Trigonal Ca2OS from first principles

This crystal was derived from Ba2OS (R-3m) by replacing Ba by Ca.

Method
HSE06: hybrid DFT (VASP), gave the structure
r2SCAN: meta-GGA DFT (VASP), relaxed for itself

Computing times, on virtual CPUs of a shared Intel Xeon server
Method | k-points | One run
HSE06 (VASP) | 4×4×4 | not given
r2SCAN (VASP) | 9×9×9 | not given
r2SCAN+D3(BJ) (GPAW) | 9×9×9 | 17 min on 2 CPUs
MS1 (VASP) | 9×9×9 | not given
DD-RSH-CAM (VASP) | 5×5×5 | not given
RPA@r2SCAN (VASP) | n/a | not given
One run is the wall time to compute the 4-atom cell from scratch, at fixed geometry with those k-points, plus any analysis of its bands, orbitals and charges, which differs between methods. One run of DD-RSH-CAM (VASP) leaves out the run for its permittivity. Semilocal runs correct the energies, forces and stresses of HSE06 (VASP) for a coarse k-mesh, and a single run's time leaves them out. The RPA's time for a cell covers about twenty starts of its program, on the primitive cell and several k-meshes, which count as one run.

The formation energy's elemental references include the S8 molecule. A mobility here is the drift mobility that phonons alone allow, with no impurities, defects or alloy disorder; a Hall mobility can be 0.6 to 2 times that. It is from the Boltzmann equation at its own method's geometry, with bands fitted to a separate HSE06 run and spin–orbit coupling added. The phonons and couplings are PBEsol's, as the program for them takes no meta-GGA. The phonons are adjusted to match the speeds of sound and zone-centre vibrations of that method, and PBEsol's permittivity is lowered by a rule tuned to measured ones. In tests with r2SCAN the mobility was 0.7 to 1.2 times the highest measured one for the purest crystals (Si, Ge, GaAs and InP). Across 33 crystals this ratio was typically 1.3, as it was with PBEsol, and between 0.8 and 5 in four cases out of five. A change of under about 10% can be numerical. The HSE06 k-mesh is coarse, which can put its gap about 0.05 eV off.

Structure
data_Ca2OS
_symmetry_space_group_name_H-M 'R-3m'
_symmetry_Int_Tables_number 166
_cell_length_a 3.697
_cell_length_b 3.697
_cell_length_c 18.42
_cell_angle_alpha 90
_cell_angle_beta 90
_cell_angle_gamma 120
loop_
_atom_site_label
_atom_site_fract_x
_atom_site_fract_y
_atom_site_fract_z
O1 0 0 0
S1 0 0 0.5
Ca1 0 0 0.2611

Stability
At 0 K, PBEsol in the program Quantum ESPRESSO finds no imaginary vibration at the zone centre. The RPA's numerical error is about 5 meV per atom in a crystal with a clear gap and 15 in one without, or at times three times that, so it doesn't resolve smaller differences. In RPA@r2SCAN (VASP), at the HSE06 geometry, this crystal's formation energy from the elements is −2.733 eV/atom.

Properties
Band gap (eV): HSE06 gives 3.41, r2SCAN gives 2.70
Formation energy (eV/atom): HSE06 gives −2.523, r2SCAN gives −2.708
Volume per atom (Å³): HSE06 gives 18.17, r2SCAN gives 18.19
Electron mobility at 300 K (mean over directions), in cm²/(V s): r2SCAN gives 66.3

In HSE06 the gap is indirect; the valence edge is mainly S p; the conduction edge is mainly Ca d.